Computed properties of Mg4NiO5 (C2/m)

The starting structure is a calculated one from the Alexandria database (agm006126611).

r2SCAN: meta-GGA DFT (our DFT code), gave the structure
HSE06: hybrid DFT (our DFT code), at the r2SCAN geometry
PBEsol: plane-wave DFT (our DFT code), relaxed for itself

Computing times, on virtual CPUs of a shared AMD EPYC server
Method | k-points | One run
r2SCAN (our DFT code) | 9×9×9 | 2.4 min on 2 CPUs
r2SCAN (VASP) | 9×9×9 | not given
PBEsol (our DFT code) | 9×9×9 | 1.9 min on 1 CPU
r2SCAN+rVV10 (our DFT code) | 9×9×9 | 61 s on 2 CPUs
HISS (our DFT code) | 5×5×5 | 91 s on 2 CPUs
HSE06 (our DFT code) | 5×5×5 | 96 s on 2 CPUs
PBEsol+DMFT (w2dynamics) | 12×12×12 | not given
One run is the wall time to compute the 10-atom cell from scratch, at fixed geometry with those k-points, plus any analysis of its bands, orbitals and charges, which differs between methods. DMFT's k-points and times are for primitive cells, which can have fewer atoms, and one run covers its bands and all the iterations of its loop.

Bulk Mg4NiO5 was computed with parallel spins. At its relaxed geometry under PBEsol, the lower of two antiparallel starts ends within 15 meV per magnetic atom, so the true order is left open.

The crystal is monoclinic (C2/m). Its primitive cell in extended XYZ format, in Å:
10
Lattice="0 -2.9709 0 -4.9149 1.4854 -0.0005 -1.3452 -1.4854 -6.3214" pbc="T T T"
O -3.13 -1.485 -3.161
O -5.364 0 -4.417
O -0.896 -2.971 -1.905
O -2.699 -2.971 -5.688
O -3.561 0 -0.633
Mg -2.215 -1.485 -1.261
Mg -4.045 -1.485 -5.061
Mg -4.464 0 -2.506
Mg -1.796 -2.971 -3.816
Ni 0 0 0

Property | Method and value
Band gap (eV) | r2SCAN gives 3.05, HSE06 gives 5.27, PBEsol gives 1.42
Formation energy (eV/atom) | r2SCAN gives −2.613, PBEsol gives −2.336
Spin moment per atom (μB) | r2SCAN gives 0.20, HSE06 gives 0.20, PBEsol gives 0.20
Volume per atom (Å³) | r2SCAN gives 9.23, PBEsol gives 9.24
Bulk modulus (GPa) | PBEsol gives 168
Harmonic-mean electron mass (m_e) | PBEsol gives 2.541

In r2SCAN the valence edge is mainly O p and Ni d; the conduction edge is mainly Ni d. Dynamical mean-field theory (PBEsol+DMFT in w2dynamics; U = 8.9 eV and J = 0.93 eV on Ni d; a static U of 8 eV on O p) describes the paramagnet at 600 K. Such results depend on U and J, and a gap is typically 0.6 eV off. The paramagnet is an insulator, whose states are 58% Ni d just below the gap and 89% just above. It has a gap of about 5.8 eV and unscreened d moments of up to 1.9 μB.

A sample of this composition has been made, with a cell that fits Fm-3m (Ulucan et al., 2024).

At 0 K, PBEsol finds no imaginary vibration at the zone centre.